Orthorhombic VWCN from first principles

VWCN was derived from NbWCN (Cm; itself made from WN by substitution) by rearranging the C and N atoms into a pattern of space group Pmn21, then replacing Nb by V.

Method
We optimised the atoms and lattice with plane-wave LDA, keeping the symmetry. For comparison we relaxed it with the machine-learned potential PET-MAD-S 1.6.

Computing times, on virtual CPUs of a shared Intel Xeon (Granite Rapids) server
Method | k-points | One run
LDA | 14×7×8 | 2 min on 1 CPU
r2SCAN | 14×7×8 | 3.5 min on 2 CPUs
PET-MAD-S 1.6 | n/a | under 1 s on 1 CPU
One run is the wall time to compute the 8-atom cell from scratch, at fixed geometry with those k-points, plus any analysis of its bands, orbitals and charges, which differs between methods.

The density of states is a broadened average over interpolated bands, and can be 20% or more from the value at the Fermi level itself. The formation energy's elemental references include diamond-cubic C.

Properties
Property | Method and value
Formation energy (eV/atom) | LDA gives −0.813, PET-MAD-S 1.6 gives −0.681
Volume per atom (Å³) | LDA gives 9.22, PET-MAD-S 1.6 gives 9.58
Bulk modulus (GPa) | PET-MAD-S 1.6 gives 311
Density of states at E_F (states/eV per atom) | LDA gives 0.15

It has no band gap in LDA, and the states at the Fermi level are mainly V d and W d.

Stability
At 0 K, PET-MAD-S 1.6 finds no imaginary vibration in a supercell of 32 atoms.

Structure
The crystal is orthorhombic (Pmn21). Its primitive cell in extended XYZ format, in Å:
8
Lattice="0 -2.807 0 4.1305 0 3.5419 -3.1454 0 3.6681" pbc="T T T"
C -0.03 0 4.206
C 1.552 -1.403 2.38
N 3.609 -1.403 4.145
N -2.089 0 2.442
V -0.046 0 6.313
V -0.529 -1.403 2.717
W -2.108 0 4.552
W 1.526 -1.403 4.486